Computed properties of In2Ga3Al2N7 (R3m)

This crystal was derived from In2Ga3Al2P7 (R3m; itself made from GaP by substitution) by replacing P by N.

VASP relaxed the cell in HSE06, with PBE PAW potentials (N, Al, Ga_d, In_d), a 520 eV cutoff, Gaussian smearing of 0.02 eV, 25% exact exchange screened at 0.2 1/Å, and energies, forces and stresses corrected to twice the k-points along each axis by r2SCAN's change. A copy was also relaxed with r2SCAN (VASP) and the machine-learned potential PET-OMat-S.

Computing times, on virtual CPUs of a shared Intel Xeon server
Method | k-points | One run
HSE06 (VASP) | 4×4×4 | 33 min on 16 CPUs
r2SCAN (VASP) | 8×8×8 | 2.6 min on 8 CPUs
PET-OMat-S | n/a | under 1 s on 1 CPU
One run is the wall time to compute the 14-atom cell from scratch, at fixed geometry with those k-points, plus any analysis of its bands, orbitals and charges, which differs between methods. Semilocal runs correct the energies, forces and stresses of HSE06 (VASP) for a coarse k-mesh, and a single run's time leaves them out.

The HSE06 k-mesh is coarse, which can put its gap about 0.1 eV off.

The crystal is trigonal (R3m). Its primitive cell in extended XYZ format, in Å:
14
Lattice="-2.8119 0 1.6234 2.8119 0 1.6234 0.9373 18.727 -1.6234" pbc="T T T"
Al 0 15.81 0
Al 1.875 13.332 0
N 0.937 16.383 1.623
N 0 13.925 0
N 1.875 11.457 0
N 0.937 8.872 1.623
N 0 6.321 0
N -0.937 3.27 1.623
N 0.937 0.72 1.623
Ga 0.937 10.811 1.623
Ga 0 8.239 0
Ga 0.937 2.64 1.623
In 0.937 18.557 1.623
In -0.937 5.433 1.623

Al has 4 N at 1.88 to 1.97 Å; In has 4 N at 2.07 to 2.17 Å; Ga has 4 N at 1.92 to 1.98 Å.

At 0 K, PET-OMat-S finds no imaginary vibration in a supercell of 56 atoms.

Property | HSE06 | r2SCAN | PET-OMat-S
Band gap (eV) | 1.75 | 0.92 | n/a
Formation energy (eV/atom) | −0.594 | −0.709 | −0.541
Volume per atom (Å³) | 12.21 | 12.29 | 12.61
Bulk modulus (GPa) | n/a | n/a | 153
Harmonic-mean electron mass (m_e) | n/a | 0.167 | n/a
Harmonic-mean hole mass (m_e) | n/a | 0.56 | n/a

In HSE06 the gap is direct; the valence edge is mainly N p.